Computed properties of Cd2HgZnTe4 (Amm2)

The starting structure is that of CdTe (F-43m), with 1/4 of the Cd replaced by Hg and 1/4 of the Cd replaced by Zn in one ordered arrangement.

r2SCAN: meta-GGA DFT (our DFT code), gave the structure
HSE06: hybrid DFT (VASP), at the r2SCAN geometry

Computing times, on virtual CPUs of a shared AMD EPYC server
Method | k-points | One run
r2SCAN (our DFT code) | 6×4×4 | 1.7 min on 1 CPU
r2SCAN+rVV10 (VASP) | 6×4×4 | not given
TASK (VASP) | 6×4×4 | not given
PBEsol0 (our DFT code) | 3×2×2 | 79 s on 1 CPU
HSE06 (VASP) | 4×2×2 | not given
One run is the wall time to compute the 8-atom cell from scratch, at fixed geometry with those k-points, plus any analysis of its bands, orbitals and charges, which differs between methods. Semilocal runs correct the energies, forces and stresses of HSE06 (VASP) for a coarse k-mesh, and a single run's time leaves them out.

Spin-orbit coupling is left out of the properties listed below, though the crystal holds Hg and Te. For the thermal conductivity, force constants were fitted to randomly displaced supercells, with k-meshes of their own, for the phonons' Boltzmann equation with three-phonon, four-phonon and isotope scattering. The crystal is perfect, ordered and at its 0 K volume, and conduction and scattering by electrons are left out. With r2SCAN or PBEsol, half of about 90 measured crystals came within a fifth and nine in ten within a factor of 2, not counting the softest and most anharmonic, for which no value is given. Heat that tunnels between modes is added, by Wigner's formula. A random alloy can conduct several times less than an ordered one, and tens of times less if its masses differ widely. A learned potential lacks long-range dipole forces, and is typically 10 to 25% from DFT. The HSE06 k-mesh is coarse, which can put its gap about 0.05 eV off.

data_Cd2HgZnTe4
_symmetry_space_group_name_H-M 'Amm2'
_symmetry_Int_Tables_number 38
_cell_length_a 4.556
_cell_length_b 9.12
_cell_length_c 12.92
_cell_angle_alpha 90
_cell_angle_beta 90
_cell_angle_gamma 90
loop_
_atom_site_label
_atom_site_fract_x
_atom_site_fract_y
_atom_site_fract_z
Zn1 0 0 0.0006
Cd1 0.5 0.2467 0.2501
Te1 0 0.2613 0.38
Te2 0.5 0 0.6261
Te3 0.5 0 0.115
Hg1 0 0 0.4982

At 0 K, r2SCAN finds no imaginary vibration at the zone centre.

Band gap (eV): r2SCAN gives 0.70, HSE06 gives 1.10
Formation energy (eV/atom): r2SCAN gives −0.459
Volume per atom (Å³): r2SCAN gives 33.55
Mean lattice thermal conductivity at 300 K (W/(m K)): r2SCAN gives 1.73

In r2SCAN the gap is direct; the valence edge is mainly Te p; the conduction edge is mainly Hg s, Te s and Cd s. LDA in the program GPAW disagrees on the band gap, giving 0.08 eV. The hybrid PBEsol0 in our DFT code disagrees on the band gap, giving 1.67 eV.